Relaxed structures: Ru2CoAl3

Films of Ru2CoAl3 were cut with (10-10) or (11-20) faces. Each has the bulk's composition, and bare surfaces. Indices refer to the conventional cell of the ordered crystal (P-3m1). On the cubic axes of the simpler crystal in which Co and Ru aren't told apart, (10-10) is of the type {211} and (11-20) is of the type {110}. The in-plane lattice was held at the bulk's, and all atoms relaxed.

Ru2CoAl3 (P-3m1), relaxed in r2SCAN:
{"group": "P-3m1", "cell": {"a": 4.152, "c": 5.091}, "sites": [["Al", "1b", 0, 0, 0.5], ["Al", "2d", "1/3", "2/3", 0.164], ["Co", "1a", 0, 0, 0], ["Ru", "2d", "1/3", "2/3", 0.6728]]}

The (10-10) surface of Ru2CoAl3 (P-3m1), 10.8 Å film, relaxed in r2SCAN:
18
Lattice="4.1525 0 0 0 5.0911 0 0 0 22.5736" pbc="T T F"
Ru 0 3.451 6.531
Al 0 0.861 6.593
Al 2.076 2.539 7.674
Co 2.076 5.043 7.68
Ru 0 1.656 8.91
Al 0 4.238 8.899
Al 2.076 0.82 10.08
Ru 2.076 3.408 10.099
Co 0 0 11.287
Al 0 2.546 11.287
Ru 2.076 1.683 12.475
Al 2.076 4.271 12.494
Al 0 0.853 13.675
Ru 0 3.435 13.664
Co 2.076 0.048 14.894
Al 2.076 2.552 14.899
Ru 0 1.64 16.043
Al 0 4.23 15.981

The (10-10) surface of Ru2CoAl3 (P-3m1), 10.8 Å film, relaxed in PBEsol:
18
Lattice="4.1454 0 0 0 5.0823 0 0 0 22.5736" pbc="T T F"
Al 0 0.878 6.577
Ru 0 3.461 6.569
Al 2.073 2.519 7.659
Co 2.073 5.026 7.691
Ru 0 1.663 8.916
Al 0 4.242 8.915
Al 2.073 0.814 10.084
Ru 2.073 3.391 10.098
Co 0 0 11.287
Al 0 2.541 11.287
Ru 2.073 1.692 12.476
Al 2.073 4.269 12.489
Al 0 0.84 13.659
Ru 0 3.419 13.658
Co 2.073 0.057 14.882
Al 2.073 2.563 14.914
Ru 0 1.621 16.004
Al 0 4.204 15.997

The (11-20) surface of Ru2CoAl3 (P-3m1), 10.4 Å film, spin-polarized, relaxed in PBEsol:
30
Lattice="5.0823 0 0 0 7.1801 0 0 0 21.2909" pbc="T T F"
Ru 1.647 1.215 6.505
Al 4.222 1.203 6.499
Al 2.541 3.59 6.48
Al 0.86 5.977 6.499
Ru 3.435 5.965 6.505
Co 0 3.59 6.62
Al 2.541 0 8.543
Co 0 0 8.586
Al 0.843 2.37 8.602
Ru 3.415 2.399 8.577
Ru 1.667 4.781 8.577
Al 4.239 4.81 8.602
Ru 1.683 1.179 10.645
Al 4.257 1.205 10.645
Co 0 3.59 10.645
Al 2.541 3.59 10.645
Al 0.825 5.975 10.645
Ru 3.399 6.001 10.645
Co 0 0 12.705
Al 2.541 0 12.748
Al 0.843 2.37 12.689
Ru 3.415 2.399 12.714
Ru 1.667 4.781 12.714
Al 4.239 4.81 12.689
Co 0 3.59 14.671
Ru 1.647 1.215 14.786
Al 4.222 1.203 14.792
Al 2.541 3.59 14.811
Al 0.86 5.977 14.792
Ru 3.435 5.965 14.786
